Crystal record: Au2ZnSnSTe3 (Cm)

This crystal was built from Ag2ZnSnSTe3 (Cm) by replacing Ag by Au.

The geometry is from r2SCAN (our DFT code, 500 eV cutoff) under symmetry constraints. Single-point runs followed with TASK (VASP). Values from PBEsol (our DFT code) and the machine-learned potential PET-OMat-S follow a separate relaxation.

Computing times, on virtual CPUs of a shared AMD EPYC server
Method | k-points | One run
r2SCAN (our DFT code) | 7×7×6 | 3.5 min on 1 CPU
PBEsol (our DFT code) | 7×7×6 | 2.5 min on 1 CPU
TASK (VASP) | 7×7×6 | not given
r2SCAN+SOC (our DFT code) | 7×7×6 | 2.9 min on 4 CPUs
HSE06 (VASP) | 6×6×6 | not given
HISS (our DFT code) | 7×7×6 | 86 s on 12 CPUs
PET-OMat-S | n/a | under 1 s on 1 CPU
One run is the wall time to compute the 8-atom cell from scratch, at fixed geometry with those k-points, plus any analysis of its bands, orbitals and charges, which differs between methods. HSE06 (VASP) takes its exact exchange from every second k-point along each axis.

Spin-orbit coupling is left out of the properties listed below, though the crystal holds Te. The formation energy's elemental references include the S8 molecule. TASK is a meta-GGA for band gaps, whose exchange depends strongly on the kinetic energy density, with LDA correlation. The density of states is a broadened average over interpolated bands, and can be 20% or more from the value at the Fermi level itself.

The crystal is monoclinic (Cm). Its primitive cell in POSCAR format:
Au2ZnSnSTe3
1.0
4.2817 -4.3728 -0.0073
4.2817 4.3728 -0.0073
-4.2576 0 6.2123
S Zn Au Sn Te
1 1 2 1 3
Direct
0.1361 0.1361 0.2379
0.4752 0.4752 0.4626
0.7585 0.2127 0.0044
0.2127 0.7585 0.0044
0.0098 0.0098 0.4694
0.6095 0.6095 0.2146
0.846 0.3669 0.7289
0.3669 0.846 0.7289

Property | r2SCAN | PBEsol | PET-OMat-S | TASK
Band gap (eV) | 0.00 | 0.00 | n/a | 0.15
Formation energy (eV/atom) | −0.204 | −0.131 | −0.189 | n/a
Volume per atom (Å³) | 29.04 | 28.45 | 30.04 | n/a
Density of states at E_F (states/eV per atom) | 0.09 | 0.22 | n/a | n/a
Highest phonon at Γ (cm⁻¹) | 265 | 269 | 245 | n/a

It has no band gap in r2SCAN.

At 0 K, PBEsol finds no imaginary vibration at the zone centre, though PET-OMat-S finds a vibration that is very soft or unstable.